Trigonal Ti3IrCo2 from first principles

The starting structure is a calculated one from the Alexandria database (agm005706093).

Structure relaxed by PBEsol in a DFT program. Also run on that structure: the hybrid HSE06. Relaxed separately: the machine-learned potential SevenNet-0.

Computing times, on virtual CPUs of a shared AMD EPYC server
Method | k-points | One run
PBEsol | 9×9×3 | 62 s on 1 CPU
r2SCAN | 9×9×3 | 58 s on 1 CPU
HSEsol | 9×9×3 | 72 s on 16 CPUs
HSE06 | 9×9×3 | 68 s on 16 CPUs
SevenNet-0 | n/a | under 1 s on 1 CPU
PBEsol+DMFT (w2dynamics) | 10×10×4 | not given
One run is the wall time to compute the 12-atom cell from scratch, at fixed geometry with those k-points, plus any analysis of its bands, orbitals and charges, which differs between methods. DMFT's k-points and times are for primitive cells, which can have fewer atoms, and one run covers its bands and all the iterations of its loop.

HSE06 tends to make a metal's bands too wide and its moments too large, so a GGA is often nearer to measurement. The density of states is a broadened average over interpolated bands, and can be 20% or more from the value at the Fermi level itself. Bulk Ti3IrCo2 was computed with parallel spins. At its relaxed geometry under PBEsol, the lower of two antiparallel starts ends within 15 meV per magnetic atom, so the true order is left open.

The crystal is trigonal (P-3m1). Its primitive cell in POSCAR format:
Ti3IrCo2
1.0
2.1206 -3.673 0
2.1206 3.673 0
0 0 10.3817
Ti Co Ir
6 4 2
Direct
0 0 0.2416
0 0 0.7584
0.6667 0.3333 0.0767
0.3333 0.6667 0.9233
0.6667 0.3333 0.5846
0.3333 0.6667 0.4154
0 0 0
0 0 0.5
0.6667 0.3333 0.8333
0.3333 0.6667 0.1667
0.6667 0.3333 0.3319
0.3333 0.6667 0.6681

Formation energy (eV/atom): PBEsol gives −0.571, SevenNet-0 gives −0.588
Spin moment per atom (μB): PBEsol gives 0.40, HSE06 gives 0.44
Volume per atom (Å³): PBEsol gives 13.48, SevenNet-0 gives 13.97
Bulk modulus (GPa): PBEsol gives 198, SevenNet-0 gives 170
Density of states within 0.4 eV of E_F (states/eV per atom): PBEsol gives 0.98, HSE06 gives 0.38

It has no band gap in PBEsol, and the states at the Fermi level are mainly Ti d and Co d. It has none in HSEsol or HSE06 either. Dynamical mean-field theory (PBEsol+DMFT in w2dynamics; U = 7.3 eV and J = 0.88 eV on Co d; U = 3.7 eV and J = 0.57 eV on Ti d) describes the paramagnet at 600 K. Such results depend on U and J. The paramagnet is a metal whose quasiparticles are damped, so its mass enhancement is rough. It has a mass enhancement of 1.9 and unscreened d moments of up to 0.8 μB.

At 0 K, PBEsol finds no imaginary vibration at the zone centre, though SevenNet-0 finds it unstable, with imaginary vibration at the zone centre (down to 58i cm⁻¹).